Relaxed structures: Pt2GeSi

In Pt2GeSi at 8 GPa, every Pt atom was replaced by Co, Ru or Pd. Each began in the structure of Pt2GeSi, and the atoms and the lattice relaxed at 8 GPa within its symmetry.

Pt2GeSi (P4/mmm), at 8 GPa, relaxed in PBE (Quantum ESPRESSO):
{"group": "P4/mmm", "cell": {"a": 2.975, "c": 6.751}, "sites": [["Ge", "1d", 0.5, 0.5, 0.5], ["Pt", "2g", 0, 0, 0.2119], ["Si", "1c", 0.5, 0.5, 0]]}

Pt2GeSi (P4/mmm), at 8 GPa, relaxed in BLYP (VASP):
{"group": "P4/mmm", "cell": {"a": 3.028, "c": 7.003}, "sites": [["Ge", "1d", 0.5, 0.5, 0.5], ["Pt", "2g", 0, 0, 0.2064], ["Si", "1c", 0.5, 0.5, 0]]}

Pt2GeSi (P4/mmm), at 8 GPa, relaxed in rSCAN (VASP):
{"group": "P4/mmm", "cell": {"a": 2.958, "c": 6.722}, "sites": [["Ge", "1d", 0.5, 0.5, 0.5], ["Pt", "2g", 0, 0, 0.2121], ["Si", "1c", 0.5, 0.5, 0]]}

Co2GeSi (P4/mmm), at 8 GPa, spin-polarized, relaxed in PBE (Quantum ESPRESSO):
{"group": "P4/mmm", "cell": {"a": 2.722, "c": 6.035}, "sites": [["Co", "2g", 0, 0, 0.2247], ["Ge", "1d", 0.5, 0.5, 0.5], ["Si", "1c", 0.5, 0.5, 0]]}

Co2GeSi (P4/mmm), at 8 GPa, spin-polarized, relaxed in BLYP (VASP):
{"group": "P4/mmm", "cell": {"a": 2.768, "c": 6.197}, "sites": [["Co", "2g", 0, 0, 0.2194], ["Ge", "1d", 0.5, 0.5, 0.5], ["Si", "1c", 0.5, 0.5, 0]]}

Ru2GeSi (P4/mmm), at 8 GPa, relaxed in PBE (Quantum ESPRESSO):
{"group": "P4/mmm", "cell": {"a": 2.948, "c": 5.936}, "sites": [["Ge", "1d", 0.5, 0.5, 0.5], ["Ru", "2g", 0, 0, 0.2411], ["Si", "1c", 0.5, 0.5, 0]]}

Ru2GeSi (P4/mmm), at 8 GPa, relaxed in BLYP (VASP):
{"group": "P4/mmm", "cell": {"a": 2.999, "c": 6.046}, "sites": [["Ge", "1d", 0.5, 0.5, 0.5], ["Ru", "2g", 0, 0, 0.2396], ["Si", "1c", 0.5, 0.5, 0]]}

Pd2GeSi (P4/mmm), at 8 GPa, relaxed in PBE (Quantum ESPRESSO):
{"group": "P4/mmm", "cell": {"a": 2.977, "c": 6.551}, "sites": [["Ge", "1d", 0.5, 0.5, 0.5], ["Pd", "2g", 0, 0, 0.2189], ["Si", "1c", 0.5, 0.5, 0]]}

Pd2GeSi (P4/mmm), at 8 GPa, relaxed in BLYP (VASP):
{"group": "P4/mmm", "cell": {"a": 3.001, "c": 6.918}, "sites": [["Ge", "1d", 0.5, 0.5, 0.5], ["Pd", "2g", 0, 0, 0.21], ["Si", "1c", 0.5, 0.5, 0]]}

Pd2GeSi (P4/mmm), at 8 GPa, relaxed in rSCAN (VASP):
{"group": "P4/mmm", "cell": {"a": 2.954, "c": 6.52}, "sites": [["Ge", "1d", 0.5, 0.5, 0.5], ["Pd", "2g", 0, 0, 0.219], ["Si", "1c", 0.5, 0.5, 0]]}
